Relaxed structures: Ta3Ti2W3

A uniaxial stress strained Ta3Ti2W3 along [001]. Positive strain is tensile. Indices refer to the conventional cell of the ordered crystal (Immm). The atoms and the rest of the lattice relaxed, so that the only stress is the imposed one.

Ta3Ti2W3 (Immm), -1.6% uniaxial strain along [001], relaxed in r2SCAN:
{"group": "Immm", "cell": {"a": 3.253, "b": 4.56, "c": 18.08}, "sites": [["Ta", "2a", 0, 0, 0], ["Ta", "4j", 0, 0.5, 0.1246], ["Ti", "4i", 0, 0, 0.242], ["W", "2c", 0, 0, 0.5], ["W", "4j", 0, 0.5, 0.3746]]}

Ta3Ti2W3 (Immm), -1.6% uniaxial strain along [001], relaxed in PBEsol:
{"group": "Immm", "cell": {"a": 3.223, "b": 4.546, "c": 17.913}, "sites": [["Ta", "2a", 0, 0, 0], ["Ta", "4j", 0, 0.5, 0.1249], ["Ti", "4i", 0, 0, 0.2434], ["W", "2c", 0, 0, 0.5], ["W", "4j", 0, 0.5, 0.374]]}

Ta3Ti2W3 (Immm), -1.6% uniaxial strain along [001], relaxed in HISS:
{"group": "Immm", "cell": {"a": 3.272, "b": 4.527, "c": 18.067}, "sites": [["Ta", "2a", 0, 0, 0], ["Ta", "4j", 0, 0.5, 0.1249], ["Ti", "4i", 0, 0, 0.24], ["W", "2c", 0, 0, 0.5], ["W", "4j", 0, 0.5, 0.3748]]}

Ta3Ti2W3 (Immm), -1.6% uniaxial strain along [001], relaxed in HSE06:
{"group": "Immm", "cell": {"a": 3.264, "b": 4.534, "c": 18.145}, "sites": [["Ta", "2a", 0, 0, 0], ["Ta", "4j", 0, 0.5, 0.1248], ["Ti", "4i", 0, 0, 0.24], ["W", "2c", 0, 0, 0.5], ["W", "4j", 0, 0.5, 0.3747]]}

Ta3Ti2W3 (Immm), -0.8% uniaxial strain along [001], relaxed in r2SCAN:
{"group": "Immm", "cell": {"a": 3.244, "b": 4.547, "c": 18.227}, "sites": [["Ta", "2a", 0, 0, 0], ["Ta", "4j", 0, 0.5, 0.1247], ["Ti", "4i", 0, 0, 0.2418], ["W", "2c", 0, 0, 0.5], ["W", "4j", 0, 0.5, 0.3747]]}

Ta3Ti2W3 (Immm), -0.8% uniaxial strain along [001], relaxed in PBEsol:
{"group": "Immm", "cell": {"a": 3.213, "b": 4.533, "c": 18.058}, "sites": [["Ta", "2a", 0, 0, 0], ["Ta", "4j", 0, 0.5, 0.125], ["Ti", "4i", 0, 0, 0.2432], ["W", "2c", 0, 0, 0.5], ["W", "4j", 0, 0.5, 0.3741]]}

Ta3Ti2W3 (Immm), -0.8% uniaxial strain along [001], relaxed in HISS:
{"group": "Immm", "cell": {"a": 3.261, "b": 4.513, "c": 18.214}, "sites": [["Ta", "2a", 0, 0, 0], ["Ta", "4j", 0, 0.5, 0.1251], ["Ti", "4i", 0, 0, 0.24], ["W", "2c", 0, 0, 0.5], ["W", "4j", 0, 0.5, 0.3747]]}

Ta3Ti2W3 (Immm), -0.8% uniaxial strain along [001], relaxed in HSE06:
{"group": "Immm", "cell": {"a": 3.253, "b": 4.521, "c": 18.293}, "sites": [["Ta", "2a", 0, 0, 0], ["Ta", "4j", 0, 0.5, 0.125], ["Ti", "4i", 0, 0, 0.2398], ["W", "2c", 0, 0, 0.5], ["W", "4j", 0, 0.5, 0.3748]]}

Ta3Ti2W3 (Immm), +0.8% uniaxial strain along [001], relaxed in r2SCAN:
{"group": "Immm", "cell": {"a": 3.224, "b": 4.526, "c": 18.521}, "sites": [["Ta", "2a", 0, 0, 0], ["Ta", "4j", 0, 0.5, 0.1247], ["Ti", "4i", 0, 0, 0.2414], ["W", "2c", 0, 0, 0.5], ["W", "4j", 0, 0.5, 0.3749]]}

Ta3Ti2W3 (Immm), +0.8% uniaxial strain along [001], relaxed in PBEsol:
{"group": "Immm", "cell": {"a": 3.195, "b": 4.512, "c": 18.349}, "sites": [["Ta", "2a", 0, 0, 0], ["Ta", "4j", 0, 0.5, 0.1249], ["Ti", "4i", 0, 0, 0.2429], ["W", "2c", 0, 0, 0.5], ["W", "4j", 0, 0.5, 0.3745]]}

Ta3Ti2W3 (Immm), +0.8% uniaxial strain along [001], relaxed in HISS:
{"group": "Immm", "cell": {"a": 3.243, "b": 4.49, "c": 18.508}, "sites": [["Ta", "2a", 0, 0, 0], ["Ta", "4j", 0, 0.5, 0.1253], ["Ti", "4i", 0, 0, 0.2395], ["W", "2c", 0, 0, 0.5], ["W", "4j", 0, 0.5, 0.3748]]}

Ta3Ti2W3 (Immm), +0.8% uniaxial strain along [001], relaxed in HSE06:
{"group": "Immm", "cell": {"a": 3.235, "b": 4.498, "c": 18.588}, "sites": [["Ta", "2a", 0, 0, 0], ["Ta", "4j", 0, 0.5, 0.1252], ["Ti", "4i", 0, 0, 0.2393], ["W", "2c", 0, 0, 0.5], ["W", "4j", 0, 0.5, 0.3749]]}

Ta3Ti2W3 (Immm), +1.6% uniaxial strain along [001], relaxed in r2SCAN:
{"group": "Immm", "cell": {"a": 3.216, "b": 4.517, "c": 18.668}, "sites": [["Ta", "2a", 0, 0, 0], ["Ta", "4j", 0, 0.5, 0.1247], ["Ti", "4i", 0, 0, 0.2411], ["W", "2c", 0, 0, 0.5], ["W", "4j", 0, 0.5, 0.3751]]}

Ta3Ti2W3 (Immm), +1.6% uniaxial strain along [001], relaxed in PBEsol:
{"group": "Immm", "cell": {"a": 3.187, "b": 4.503, "c": 18.495}, "sites": [["Ta", "2a", 0, 0, 0], ["Ta", "4j", 0, 0.5, 0.1249], ["Ti", "4i", 0, 0, 0.2427], ["W", "2c", 0, 0, 0.5], ["W", "4j", 0, 0.5, 0.3746]]}

Ta3Ti2W3 (Immm), +1.6% uniaxial strain along [001], relaxed in HISS:
{"group": "Immm", "cell": {"a": 3.232, "b": 4.479, "c": 18.655}, "sites": [["Ta", "2a", 0, 0, 0], ["Ta", "4j", 0, 0.5, 0.1256], ["Ti", "4i", 0, 0, 0.2392], ["W", "2c", 0, 0, 0.5], ["W", "4j", 0, 0.5, 0.3748]]}

Ta3Ti2W3 (Immm), +1.6% uniaxial strain along [001], relaxed in HSE06:
{"group": "Immm", "cell": {"a": 3.227, "b": 4.487, "c": 18.736}, "sites": [["Ta", "2a", 0, 0, 0], ["Ta", "4j", 0, 0.5, 0.1252], ["Ti", "4i", 0, 0, 0.239], ["W", "2c", 0, 0, 0.5], ["W", "4j", 0, 0.5, 0.375]]}

Ta3Ti2W3 (Immm), +1.6% uniaxial strain along [001], other dimensions held, relaxed in r2SCAN:
{"group": "Immm", "cell": {"a": 3.233, "b": 4.537, "c": 18.668}, "sites": [["Ta", "2a", 0, 0, 0], ["Ta", "4j", 0, 0.5, 0.1245], ["Ti", "4i", 0, 0, 0.2408], ["W", "2c", 0, 0, 0.5], ["W", "4j", 0, 0.5, 0.3752]]}

Ta3Ti2W3 (Immm), +1.6% uniaxial strain along [001], other dimensions held, relaxed in PBEsol:
{"group": "Immm", "cell": {"a": 3.203, "b": 4.523, "c": 18.495}, "sites": [["Ta", "2a", 0, 0, 0], ["Ta", "4j", 0, 0.5, 0.1247], ["Ti", "4i", 0, 0, 0.2424], ["W", "2c", 0, 0, 0.5], ["W", "4j", 0, 0.5, 0.3748]]}

Ta3Ti2W3 (Immm), +1.6% uniaxial strain along [001], other dimensions held, relaxed in HISS:
{"group": "Immm", "cell": {"a": 3.251, "b": 4.503, "c": 18.655}, "sites": [["Ta", "2a", 0, 0, 0], ["Ta", "4j", 0, 0.5, 0.1253], ["Ti", "4i", 0, 0, 0.239], ["W", "2c", 0, 0, 0.5], ["W", "4j", 0, 0.5, 0.375]]}

Ta3Ti2W3 (Immm), +1.6% uniaxial strain along [001], other dimensions held, relaxed in HSE06:
{"group": "Immm", "cell": {"a": 3.242, "b": 4.51, "c": 18.736}, "sites": [["Ta", "2a", 0, 0, 0], ["Ta", "4j", 0, 0.5, 0.125], ["Ti", "4i", 0, 0, 0.2388], ["W", "2c", 0, 0, 0.5], ["W", "4j", 0, 0.5, 0.3751]]}
